Computed properties of NbMo2Al9 (Fmmm)

NbMo2Al9 was modelled from NbAl3 (I4/mmm) by replacing 66.7% of the Nb by Mo in an ordered pattern.

How was it computed?
We optimised the atoms and lattice with plane-wave r2SCAN, keeping the symmetry. For comparison we relaxed it with the hybrid HSE06, PBEsol and the machine-learned potential PET-OMat-S.

Computing times, on virtual CPUs of a shared AMD EPYC server
Method | k-points | One run
r2SCAN | 7×7×7 | 67 s on 1 CPU
PBEsol | 7×7×7 | 34 s on 1 CPU
HSE06 | 7×7×7 | 63 s on 8 CPUs
PET-OMat-S | n/a | under 1 s on 1 CPU
One run is the wall time to compute the 12-atom cell from scratch, at fixed geometry with those k-points, plus any analysis of its bands, orbitals and charges, which differs between methods.

HSE06 tends to make a metal's bands too wide and its moments too large, so a GGA is often nearer to measurement. The density of states is a broadened average over interpolated bands, and can be 20% or more from the value at the Fermi level itself.

Where are the atoms?
The crystal is orthorhombic (Fmmm). Its primitive cell in POSCAR format:
NbMo2Al9
1.0
-1.8985 -1.8985 -4.2021
1.8985 1.8985 -4.2021
7.6075 -3.8104 0
Al Mo Nb
9 2 1
Direct
0.4965 0.5035 0.993
0.8368 0.1632 0.6736
0.1667 0.8333 0.3333
0.0827 0.4173 0.1654
0.4167 0.0833 0.8333
0.7506 0.7494 0.5013
0.5827 0.9173 0.1654
0.9167 0.5833 0.8333
0.2506 0.2494 0.5013
0.0053 0.9947 0.0106
0.328 0.672 0.656
0.6667 0.3333 0.3333

What does the calculation predict?
Formation energy (eV/atom): r2SCAN gives −0.363, HSE06 gives −0.370, PBEsol gives −0.319, PET-OMat-S gives −0.329
Volume per atom (Å³): r2SCAN gives 15.18, HSE06 gives 15.13, PBEsol gives 15.11, PET-OMat-S gives 15.45
Density of states within 0.4 eV of E_F (states/eV per atom): r2SCAN gives 0.39, HSE06 gives 0.33, PBEsol gives 0.40

It has no band gap in r2SCAN, and the states at the Fermi level are mainly Mo d and Al p. It has none in HSE06 either.

What is known of its stability?
At 0 K, r2SCAN finds it unstable, with imaginary vibration at the zone centre (down to 67i cm⁻¹).